RuRhPt2 (P4/mmm)

This crystal was modelled from RuRhAl2 (P4/mmm) by replacing Al by Pt.

How was it computed?
Structure relaxed by r2SCAN in the program VASP. Relaxed separately: PBEsol (VASP).

Computing times, on virtual CPUs of a shared Intel Xeon server
Method | k-points | One run
r2SCAN (VASP) | 9×9×12 | not given
PBEsol (VASP) | 9×9×12 | not given
rSCAN (GPAW) | 9×9×12 | 3.3 min on 6 CPUs
HSE06 (VASP) | 8×8×10 | not given
RPA@r2SCAN (VASP) | n/a | not given
One run is the wall time to compute the 4-atom cell from scratch, at fixed geometry with those k-points, plus any analysis of its bands, orbitals and charges, which differs between methods. HSE06 (VASP) takes its exact exchange from every second k-point along each axis. The RPA's time for a cell covers about twenty starts of its program, on the primitive cell and several k-meshes, which count as one run.

The cell's proportions changed by 41% as it relaxed. The thermal expansion is from quasi-harmonic theory to first order, for the perfect crystal. Against 74 measured crystals, r2SCAN's mean coefficient was typically 10% off, and one time in ten 30% or more. PBEsol's was no worse, at 9% and 21%. The phonons were computed in supercells, with k-meshes of their own and a smearing of 0.3 eV. The learned potential's expansion is only a rough guide: typically 10% off PBEsol's, and at times a third or more. A metal's electrons add a small part, which the learned potential leaves out. The heat capacity is that of harmonic phonons and any free electrons at the static lattice, with the work of expansion. Against 65 measured crystals, the heat capacity in r2SCAN or PBEsol was typically 1.5% off, and one time in ten 5% or more.

Where are the atoms?
The crystal is tetragonal (P4/mmm). Its primitive cell in extended XYZ format, in Å:
4
Lattice="3.8655 0 0 0 3.8655 0 0 0 3.874" pbc="T T T"
Pt 0 1.933 1.937
Pt 1.933 0 1.937
Ru 0 0 0
Rh 1.933 1.933 0

What does the calculation predict?
Property | Method and value
Formation energy (eV/atom) | r2SCAN gives 0.044, PBEsol gives 0.038
Volume per atom (Å³) | r2SCAN gives 14.47, PBEsol gives 14.18
Mean linear thermal expansion coefficient at 300 K (10⁻⁶/K) | r2SCAN gives 8.47, PBEsol gives 7.83
Heat capacity at constant pressure at 300 K (J/(K·mol of atoms)) | r2SCAN gives 25.4, PBEsol gives 25.2

It has no band gap in r2SCAN, and the states at the Fermi level are mainly Pt d, Ru d and Rh d. It has none in HSE06 either. The hybrid HSE12s in the program VASP has no result, as it failed a test of convergence.

What is known of its stability?
At 0 K, r2SCAN finds no imaginary vibration at the zone centre. In r2SCAN it is unstable against its elements. The RPA's numerical error is about 5 meV per atom in a crystal with a clear gap and 15 in one without, or at times three times that, so it doesn't resolve smaller differences. In RPA@r2SCAN (VASP), at the r2SCAN geometry, this crystal's formation energy from the elements is 0.029 eV/atom.